Computed properties of RuW2N3 (Cm)

RuW2N3 was built from TiW2N3 (Cm; itself made from WN by substitution) by replacing Ti by Ru.

How was it computed?
r2SCAN: meta-GGA DFT (our DFT code), gave the structure
PBEsol: plane-wave DFT (our DFT code), relaxed for itself

Computing times, on virtual CPUs of a shared AMD EPYC server
Method | k-points | One run
r2SCAN (our DFT code) | 15×15×7 | 2.6 min on 1 CPU
PBEsol (our DFT code) | 15×15×7 | 95 s on 1 CPU
mBEEF (VASP) | 15×15×7 | not given
rSCAN (VASP) | 15×15×7 | not given
HSE06 (our DFT code) | 12×12×6 | 1.8 min on 6 CPUs
PBEsol+DMFT (w2dynamics) | 14×14×6 | not given
One run is the wall time to compute the 6-atom cell from scratch, at fixed geometry with those k-points, plus any analysis of its bands, orbitals and charges, which differs between methods. DMFT's k-points and times are for primitive cells, which can have fewer atoms, and one run covers its bands and all the iterations of its loop.

The cell's proportions changed by 36% as it relaxed. The plasma energy is the unscreened one, from the bands' slopes on the Fermi surface, which was sampled on a fine grid of its own, and not on the k-mesh. It is not the plasmon's energy, which is shifted by transitions between bands. Among metals that have been measured, Drude fits to optical data mostly come within 10% of such values for simple and noble metals. They are up to about 40% lower for transition metals and their compounds, and lower still for strongly correlated ones. The mean over directions is a root mean square. Spin-orbit coupling can matter with W: in tests on metals with 5d elements, it lowered the plasma energy by 5% typically and 17% at most. The resistivity is only the part that phonons cause in a perfect, ordered crystal, by the Boltzmann equation with harmonic phonons and no thermal expansion. In tests, half of 74 compounds measured 1.1 to 2 times r2SCAN's value, or 1.2 to 2.1 times PBEsol's, in part from their defects. A quarter measured more, carbides often several times as much, and a few about a third less than was computed. Spin-orbit coupling is left out, and can matter with W: in tests with Ta, W, Re, Ir and Pt, leaving it out put the resistivity 4 to 36% low. The mean over directions is the inverse of the mean conductivity, and is near a polycrystal's value.

Where are the atoms?
The crystal is monoclinic (Cm). Its primitive cell in fractional coordinates:
a, b, c = 3.879, 3.879, 6.278 Å; α, β, γ = 86.44°, 86.44°, 42.69°
N 0.524 0.524 0.1743
N 0.7874 0.7874 0.4303
N 0.0374 0.0374 0.7445
Ru 0.7607 0.7607 0.7993
W 0.2292 0.2292 0.18
W 0.4945 0.4945 0.505

What does the calculation predict?
Property | Method and value
Formation energy (eV/atom) | r2SCAN gives −0.173, PBEsol gives −0.242
Volume per atom (Å³) | r2SCAN gives 10.65, PBEsol gives 10.49
Resistivity from phonons at 300 K (mean over directions), in μΩ cm | r2SCAN gives 55.9, PBEsol gives 45.9
Drude plasma energy (mean over directions), in eV | r2SCAN gives 3.32, PBEsol gives 3.29

It has no band gap in r2SCAN, and the states at the Fermi level are mainly W d and Ru d. It has none in HSE06 either. Dynamical mean-field theory (PBEsol+DMFT in w2dynamics; U = 4.8 eV and J = 0.62 eV on Ru d; a static U of 6 eV on N p) describes the paramagnet at 600 K. Such results depend on U and J, and some true Mott insulators stay metals. The paramagnet is a Fermi liquid. It has a mass enhancement of 1.1 and no large unscreened d moment.

What is known of its stability?
At 0 K, r2SCAN finds no imaginary vibration in a supercell of 300 atoms, though the machine-learned potential SevenNet-0 finds almost no stiffness against one strain.